Cubic CaLaRu2O6 from first principles

CaLaRu2O6 was derived from BaLaRu2O6 (Fm-3m; itself made from BaLaFe2O6 by substitution) by replacing Ba by Ca.

Method
Structure relaxed by PBE in the program VASP. Relaxed separately: the machine-learned potential SevenNet-l3i5.

Computing times, on virtual CPUs of a shared Intel Xeon (Granite Rapids) server
Method | k-points | One run
PBE (VASP) | 8×8×8 | not given
HSE06 (our DFT code) | 4×4×4 | 2.6 min on 2 CPUs
SevenNet-l3i5 | n/a | 1 s on 1 CPU
One run is the wall time to compute the 10-atom cell from scratch, at fixed geometry with those k-points, plus any analysis of its bands, orbitals and charges, which differs between methods.

A machine-learned potential finds that this structure, once disturbed, distorts and gains at least 165 meV per atom. The density of states is a broadened average over interpolated bands, and can be 20% or more from the value at the Fermi level itself. Bulk CaLaRu2O6 was computed with parallel spins. At its relaxed geometry under PBE, one antiparallel start ends about 70 meV per magnetic atom higher, and no other order was tried.

Structure
data_CaLaRu2O6
_symmetry_space_group_name_H-M 'Fm-3m'
_symmetry_Int_Tables_number 225
_cell_length_a 7.902
_cell_length_b 7.902
_cell_length_c 7.902
_cell_angle_alpha 90
_cell_angle_beta 90
_cell_angle_gamma 90
loop_
_atom_site_label
_atom_site_fract_x
_atom_site_fract_y
_atom_site_fract_z
O1 0 0.25 0.25
Ru1 0.25 0.25 0.25
Ca1 0 0 0.5
La1 0 0 0

Properties
Property | Method and value
Formation energy (eV/atom) | PBE gives −1.855, SevenNet-l3i5 gives −1.811
Spin moment per atom (μB) | PBE gives 0.28
Volume per atom (Å³) | PBE gives 12.34, SevenNet-l3i5 gives 12.44
Bulk modulus (GPa) | SevenNet-l3i5 gives 167
Density of states at E_F (states/eV per atom) | PBE gives 0.55

It has no band gap in PBE, and the states at the Fermi level are mainly Ru d and O p.

Stability
At 0 K, SevenNet-l3i5 finds it unstable, with imaginary vibration at the zone centre (down to 271i cm⁻¹).